Relaxed structures: GaIn3O6

One point defect at a time was put into GaIn3O6: In vacancy (site 1 of 3); F interstitial. The perfect cell has 40 atoms. Its lattice was held, and the atoms relaxed.

A neutral In vacancy (site 1 of 3) in GaIn3O6 (R3), 40-atom cell, spin-polarized, relaxed in PBEsol:
{"group": "R3", "cell": {"a": 10.773, "c": 14.219}, "sites": [["Ga", "3a", 0, 0, 0.6556], ["Ga", "9b", 0.1678, 0.3386, 0.9815], ["In", "3a", 0, 0, 0.1431], ["In", "3a", 0, 0, 0.362], ["In", "9b", 0.1674, 0.8318, 0.1955], ["In", "9b", 0.1677, 0.8295, 0.6908], ["In", "9b", 0.1722, 0.3481, 0.4761], ["O", "9b", 0.0014, 0.1471, 0.7376], ["O", "9b", 0.0199, 0.3501, 0.5828], ["O", "9b", 0.0206, 0.8497, 0.5825], ["O", "9b", 0.0266, 0.6868, 0.0812], ["O", "9b", 0.028, 0.1893, 0.0792], ["O", "9b", 0.1334, 0.67, 0.5865], ["O", "9b", 0.1576, 0.1463, 0.2523], ["O", "9b", 0.1583, 0.4739, 0.0798]]}
